Relaxed structures: TiPtGe

In TiPtGe, one Pt atom in 8 was replaced by Co, Ni or Ir. All runs used one cell of 24 atoms, in which the atoms and the lattice relaxed.

Co substituting for Pt in TiPtGe (F-43m), 1 in 8, spin-polarized, relaxed in PBE (GPAW):
{"group": "F-43m", "cell": {"a": 11.898}, "sites": [["Co", "4d", 0.25, 0.25, 0.75], ["Ge", "16e", 0.1241, 0.1241, 0.3759], ["Ge", "16e", 0.1301, 0.1301, 0.8699], ["Pt", "4c", 0.25, 0.25, 0.25], ["Pt", "24f", 0, 0, 0.2489], ["Ti", "16e", 0.1246, 0.1246, 0.1246], ["Ti", "16e", 0.1303, 0.1303, 0.6303]]}

Ni substituting for Pt in TiPtGe (F-43m), 1 in 8, relaxed in PBE (GPAW):
{"group": "F-43m", "cell": {"a": 11.9}, "sites": [["Ge", "16e", 0.1246, 0.1246, 0.3754], ["Ge", "16e", 0.1291, 0.1291, 0.8709], ["Ni", "4d", 0.25, 0.25, 0.75], ["Pt", "4c", 0.25, 0.25, 0.25], ["Pt", "24f", 0, 0, 0.2497], ["Ti", "16e", 0.1249, 0.1249, 0.1249], ["Ti", "16e", 0.1284, 0.1284, 0.6284]]}

Ir substituting for Pt in TiPtGe (F-43m), 1 in 8, spin-polarized, relaxed in PBE (GPAW):
{"group": "F-43m", "cell": {"a": 11.97}, "sites": [["Ge", "16e", 0.1247, 0.1247, 0.3753], ["Ge", "16e", 0.1264, 0.1264, 0.8736], ["Ir", "4d", 0.25, 0.25, 0.75], ["Pt", "4c", 0.25, 0.25, 0.25], ["Pt", "24f", 0, 0, 0.2492], ["Ti", "16e", 0.1249, 0.1249, 0.1249], ["Ti", "16e", 0.1262, 0.1262, 0.6262]]}
